Relaxed structures: ScCu2InO4

In ScCu2InO4, one O atom in 16 (site 1 of 2) was replaced by N or Cl. All runs used one cell of 32 atoms, in which the atoms and the lattice relaxed.

N substituting for O (site 1 of 2) in ScCu2InO4 (P-3m1), 1 in 16, spin-polarized, relaxed in r2SCAN (VASP):
{"group": "P3m1", "cell": {"a": 6.539, "c": 11.515}, "sites": [["Cu", "1a", 0, 0, 0.2545], ["Cu", "1c", "2/3", "1/3", 0.7455], ["Cu", "3d", 0.0011, 0.5005, 0.2546], ["Cu", "3d", 0.1715, 0.343, 0.7464], ["In", "1b", "1/3", "2/3", 0.0017], ["In", "3d", 0.3334, 0.1667, 0.9996], ["N", "1a", 0, 0, 0.4078], ["O", "1a", 0, 0, 0.0931], ["O", "1c", "2/3", "1/3", 0.5884], ["O", "1c", "2/3", "1/3", 0.9056], ["O", "3d", 0.001, 0.5005, 0.4124], ["O", "3d", 0.1675, 0.335, 0.9062], ["O", "3d", 0.1681, 0.3362, 0.589], ["O", "3d", 0.5005, 0.001, 0.0946], ["Sc", "1b", "1/3", "2/3", 0.4993], ["Sc", "3d", 0.3296, 0.1648, 0.4986]]}

N substituting for O (site 1 of 2) in ScCu2InO4 (P-3m1), 1 in 16, spin-polarized, relaxed in PBEsol (VASP):
{"group": "P3m1", "cell": {"a": 6.518, "c": 11.456}, "sites": [["Cu", "1a", 0, 0, 0.2552], ["Cu", "1c", "2/3", "1/3", 0.7445], ["Cu", "3d", 0.0011, 0.5006, 0.2555], ["Cu", "3d", 0.1711, 0.3423, 0.7455], ["In", "1b", "1/3", "2/3", 0.0017], ["In", "3d", 0.3335, 0.1667, 0.9996], ["N", "1a", 0, 0, 0.4085], ["O", "1a", 0, 0, 0.094], ["O", "1c", "2/3", "1/3", 0.5877], ["O", "1c", "2/3", "1/3", 0.9045], ["O", "3d", 0.001, 0.5005, 0.4132], ["O", "3d", 0.1674, 0.3348, 0.9053], ["O", "3d", 0.1678, 0.3357, 0.5882], ["O", "3d", 0.5005, 0.001, 0.0956], ["Sc", "1b", "1/3", "2/3", 0.4992], ["Sc", "3d", 0.3296, 0.1648, 0.4986]]}

Cl substituting for O (site 1 of 2) in ScCu2InO4 (P-3m1), 1 in 16, relaxed in r2SCAN (VASP):
32
Lattice="-6.6273 0.0085 -0.0769 3.321 -5.7352 0.0769 0.1352 -0.0781 11.5447" pbc="T T T"
In -0.029 -5.713 0.103
In 1.602 -2.837 0.08
O -0.075 -1.869 1.009
O -1.711 -4.742 1.133
O -3.37 -1.896 1.138
O 1.623 -4.736 1.214
Cu -1.022 -1.322 2.586
Cu -1.687 -4.756 2.978
Cu -3.279 -2.006 2.988
Cu 1.763 -4.761 3.065
Cl 0.28 -2.074 4.264
O -1.529 -4.847 4.828
O 1.852 -4.814 4.929
O -3.188 -2.056 4.852
Sc -3.167 -0.083 5.674
Sc -3.153 -5.734 5.885
Sc -1.573 -2.996 5.885
Sc -4.742 -2.992 5.99
O -1.476 -1.059 6.723
O -4.862 -1.019 6.725
O 0.116 -3.883 6.802
O -3.13 -3.922 6.867
Cu 0.114 -3.917 8.65
Cu -4.834 -1 8.573
Cu -1.542 -1.022 8.579
Cu -3.168 -3.901 8.685
O -4.832 -1.004 10.407
O -1.584 -0.997 10.42
O -3.22 -3.87 10.494
O 0.119 -3.916 10.484
In -1.559 -2.925 11.521
In 3.419 -5.79 11.598

Cl substituting for O (site 1 of 2) in ScCu2InO4 (P-3m1), 1 in 16, relaxed in PBEsol (VASP):
32
Lattice="-6.6047 0.01 -0.0785 3.3111 -5.7148 0.0785 0.1383 -0.0799 11.4773" pbc="T T T"
In -0.027 -5.692 0.108
In 1.597 -2.826 0.088
O -0.08 -1.859 1.016
O -1.709 -4.721 1.134
O -3.351 -1.89 1.149
O 1.623 -4.725 1.227
Cu -0.999 -1.328 2.599
Cu -1.704 -4.724 2.965
Cu -3.263 -2.018 2.983
Cu 1.778 -4.737 3.062
Cl 0.291 -2.072 4.245
O -1.525 -4.827 4.796
O -3.182 -2.052 4.828
O 1.848 -4.79 4.906
Sc -3.157 -0.082 5.626
Sc -3.141 -5.713 5.846
Sc -1.566 -2.985 5.846
Sc -4.726 -2.979 5.978
O -1.472 -1.055 6.669
O -4.843 -1.008 6.676
O -3.113 -3.911 6.822
O 0.113 -3.874 6.755
Cu -4.808 -1.004 8.51
Cu -1.539 -1.016 8.511
Cu -3.166 -3.88 8.626
Cu 0.127 -3.906 8.589
O -4.809 -1.005 10.335
O -1.576 -0.994 10.341
O -3.211 -3.854 10.424
O 0.127 -3.904 10.414
In -1.55 -2.915 11.448
In 3.411 -5.772 11.527
